Relaxed structures: HfNiSi2

The amount of Pd in HfNiSi2 was varied, by putting it in place of one Ni atom in cells of 32 and 16 atoms. In each cell the atoms and the lattice relaxed.

Pd substituting for Ni in HfNiSi2 (Pmn21), 12.5% Pd, relaxed in PBEsol:
32
Lattice="7.7231 0 0 -3.8616 -5.6258 -5.1214 3.8616 5.6475 -5.1449" pbc="T T T"
Si -0.047 -0.81 -8.428
Si 3.908 -0.81 -8.428
Pd 1.931 0.621 -8.392
Ni 5.792 0.597 -8.389
Hf -0.002 -3.317 -7.015
Hf 3.864 -3.317 -7.015
Si 1.931 -1.455 -6.952
Si 5.792 -1.429 -6.97
Hf 3.89 2.343 -7
Hf 7.695 2.343 -7
Ni -0.005 -0.568 -5.85
Ni 3.867 -0.568 -5.85
Si 1.931 0.781 -5.785
Si 5.792 0.783 -5.849
Hf 5.792 3.319 -4.454
Hf 9.654 3.306 -4.466
Si 0.055 -4.161 -4.42
Si 3.807 -4.161 -4.42
Hf 1.931 -2.261 -4.434
Hf 5.792 -2.268 -4.45
Si 3.875 1.428 -4.411
Si 7.71 1.428 -4.411
Si -0.003 -0.771 -3.255
Si 3.865 -0.771 -3.255
Ni 1.931 0.59 -3.282
Ni 5.792 0.581 -3.261
Si 1.931 -1.412 -1.821
Si 5.792 -1.445 -1.83
Si 1.931 0.806 -0.762
Ni -0.006 -0.566 -0.684
Ni 3.867 -0.566 -0.684
Si 5.792 0.786 -0.748

Pd substituting for Ni in HfNiSi2 (Pmn21), 25% Pd, relaxed in PBEsol:
16
Lattice="-3.8808 0.0217 -5.1479 3.8808 0.0217 -5.1479 3.8808 -5.6675 0.0234" pbc="T T T"
Hf 1.94 -2.276 -9.592
Si -0.046 -0.793 -8.431
Hf 0.011 -3.299 -7.008
Hf 3.87 -3.299 -7.008
Si 1.94 -1.439 -6.963
Si 1.94 -4.849 -5.905
Si 5.821 -4.864 -5.802
Ni -0.001 -0.548 -5.847
Hf 1.94 -2.295 -4.461
Si -0.042 -4.185 -4.424
Si 3.922 -4.185 -4.424
Pd 1.94 -5.051 -3.257
Ni 5.821 -5.074 -3.258
Si 0.046 -0.815 -3.283
Si 1.94 -1.449 -1.818
Ni 0.001 -0.57 -0.699
